Computed properties of MoCo3Si8 (Cmmm)

MoCo3Si8 was derived from RuCo3Si8 (Cmmm; itself made from CoSi2 by substitution) by replacing Ru by Mo.

The DFT code relaxed the cell in LDA, with the DFT code's soft PAW datasets, plane waves to 420 eV, Gaussian smearing of 0.1 eV. A copy was also relaxed with the machine-learned potential SevenNet-0.

Computing times, on virtual CPUs of a shared Intel Xeon (Granite Rapids) server
Method | k-points | One run
LDA | 5×5×9 | 87 s on 1 CPU
r2SCAN+rVV10 | 5×5×9 | 4.3 min on 2 CPUs
SevenNet-0 | n/a | under 1 s on 1 CPU
One run is the wall time to compute the 12-atom cell from scratch, at fixed geometry with those k-points, plus any analysis of its bands, orbitals and charges, which differs between methods.

A machine-learned potential finds that this structure, once disturbed, distorts and gains at least 52 meV per atom. The density of states is a broadened average over interpolated bands, and can be 20% or more from the value at the Fermi level itself. The properties listed below are for a state with no moment on Co.

The crystal is orthorhombic (Cmmm). Its primitive cell in JSON:
{"lattice_angstrom": [[3.6949, -5.8767, 0.0], [3.6949, 5.8767, 0.0], [0.0, 0.0, 3.6306]], "species": ["Si", "Si", "Si", "Si", "Si", "Si", "Si", "Si", "Co", "Co", "Co", "Mo"], "fractional": [[0.3732, 0.6268, 0.0], [0.1443, 0.8557, 0.0], [0.8557, 0.1443, 0.0], [0.6268, 0.3732, 0.0], [0.3944, 0.1269, 0.5], [0.1269, 0.3944, 0.5], [0.8731, 0.6056, 0.5], [0.6056, 0.8731, 0.5], [0.0, 0.5, 0.0], [0.5, 0.0, 0.0], [0.5, 0.5, 0.5], [0.0, 0.0, 0.5]]}

At 0 K, SevenNet-0 finds it unstable, with imaginary vibration at the zone centre (down to 44i cm⁻¹).

Property | Method and value
Formation energy (eV/atom) | LDA gives −0.374, SevenNet-0 gives −0.432
Volume per atom (Å³) | LDA gives 13.14, SevenNet-0 gives 13.65
Bulk modulus (GPa) | SevenNet-0 gives 172
Density of states within 0.4 eV of E_F (states/eV per atom) | LDA gives 0.45

It has no band gap in LDA, and the states at the Fermi level are mainly Si p, Mo d and Co d. The tight-binding model GFN1-xTB disagrees on the volume per atom, giving 15.01 Å³.